Relaxed structures: TiFeNiAl

In TiFeNiAl, every Fe atom was replaced by Cr, Mn, Co or Ru. Each began in the structure of TiFeNiAl, and the atoms and the lattice relaxed within its symmetry.

TiFeNiAl (F-43m), spin-polarized, relaxed in OFR2 (VASP):
{"group": "F-43m", "cell": {"a": 5.807}, "sites": [["Al", "4b", 0, 0, 0.5], ["Fe", "4d", 0.25, 0.25, 0.75], ["Ni", "4c", 0.25, 0.25, 0.25], ["Ti", "4a", 0, 0, 0]]}

TiCrNiAl (F-43m), spin-polarized, relaxed in PBEsol (our DFT code):
{"group": "F-43m", "cell": {"a": 5.89}, "sites": [["Al", "4b", 0, 0, 0.5], ["Cr", "4c", 0.25, 0.25, 0.25], ["Ni", "4d", 0.25, 0.25, 0.75], ["Ti", "4a", 0, 0, 0]]}

TiCrNiAl (F-43m), spin-polarized, relaxed in LDA (GPAW):
{"group": "F-43m", "cell": {"a": 5.828}, "sites": [["Al", "4b", 0, 0, 0.5], ["Cr", "4c", 0.25, 0.25, 0.25], ["Ni", "4d", 0.25, 0.25, 0.75], ["Ti", "4a", 0, 0, 0]]}

TiCrNiAl (F-43m), spin-polarized, relaxed in OFR2 (VASP):
{"group": "F-43m", "cell": {"a": 6.043}, "sites": [["Al", "4b", 0, 0, 0.5], ["Cr", "4d", 0.25, 0.25, 0.75], ["Ni", "4c", 0.25, 0.25, 0.25], ["Ti", "4a", 0, 0, 0]]}

TiMnNiAl (F-43m), relaxed in PBEsol (our DFT code):
{"group": "F-43m", "cell": {"a": 5.809}, "sites": [["Al", "4b", 0, 0, 0.5], ["Mn", "4d", 0.25, 0.25, 0.75], ["Ni", "4c", 0.25, 0.25, 0.25], ["Ti", "4a", 0, 0, 0]]}

TiMnNiAl (F-43m), relaxed in LDA (GPAW):
{"group": "F-43m", "cell": {"a": 5.755}, "sites": [["Al", "4b", 0, 0, 0.5], ["Mn", "4c", 0.25, 0.25, 0.25], ["Ni", "4d", 0.25, 0.25, 0.75], ["Ti", "4a", 0, 0, 0]]}

TiMnNiAl (F-43m), relaxed in OFR2 (VASP):
{"group": "F-43m", "cell": {"a": 5.817}, "sites": [["Al", "4b", 0, 0, 0.5], ["Mn", "4c", 0.25, 0.25, 0.25], ["Ni", "4d", 0.25, 0.25, 0.75], ["Ti", "4a", 0, 0, 0]]}

TiCoNiAl (F-43m), spin-polarized, relaxed in r2SCAN (our DFT code):
{"group": "F-43m", "cell": {"a": 5.856}, "sites": [["Al", "4b", 0, 0, 0.5], ["Co", "4c", 0.25, 0.25, 0.25], ["Ni", "4d", 0.25, 0.25, 0.75], ["Ti", "4a", 0, 0, 0]]}

TiCoNiAl (F-43m), spin-polarized, relaxed in OFR2 (VASP):
{"group": "F-43m", "cell": {"a": 5.82}, "sites": [["Al", "4b", 0, 0, 0.5], ["Co", "4c", 0.25, 0.25, 0.25], ["Ni", "4d", 0.25, 0.25, 0.75], ["Ti", "4a", 0, 0, 0]]}

TiRuNiAl (F-43m), relaxed in OFR2 (VASP):
{"group": "F-43m", "cell": {"a": 5.943}, "sites": [["Al", "4b", 0, 0, 0.5], ["Ni", "4c", 0.25, 0.25, 0.25], ["Ru", "4d", 0.25, 0.25, 0.75], ["Ti", "4a", 0, 0, 0]]}

TiRuNiAl (F-43m), held on the lattice of TiFeNiAl, spin-polarized, relaxed in r2SCAN (our DFT code):
{"group": "F-43m", "cell": {"a": 5.838}, "sites": [["Al", "4b", 0, 0, 0.5], ["Ni", "4d", 0.25, 0.25, 0.75], ["Ru", "4c", 0.25, 0.25, 0.25], ["Ti", "4a", 0, 0, 0]]}

TiRuNiAl (F-43m), held on the lattice of TiFeNiAl, spin-polarized, relaxed in PBEsol (our DFT code):
{"group": "F-43m", "cell": {"a": 5.785}, "sites": [["Al", "4b", 0, 0, 0.5], ["Ni", "4d", 0.25, 0.25, 0.75], ["Ru", "4c", 0.25, 0.25, 0.25], ["Ti", "4a", 0, 0, 0]]}

TiRuNiAl (F-43m), held on the lattice of TiFeNiAl, spin-polarized, relaxed in LDA (GPAW):
{"group": "F-43m", "cell": {"a": 5.729}, "sites": [["Al", "4b", 0, 0, 0.5], ["Ni", "4d", 0.25, 0.25, 0.75], ["Ru", "4c", 0.25, 0.25, 0.25], ["Ti", "4a", 0, 0, 0]]}

TiRuNiAl (F-43m), held on the lattice of TiFeNiAl, spin-polarized, relaxed in OFR2 (VASP):
{"group": "F-43m", "cell": {"a": 5.807}, "sites": [["Al", "4b", 0, 0, 0.5], ["Ni", "4d", 0.25, 0.25, 0.75], ["Ru", "4c", 0.25, 0.25, 0.25], ["Ti", "4a", 0, 0, 0]]}
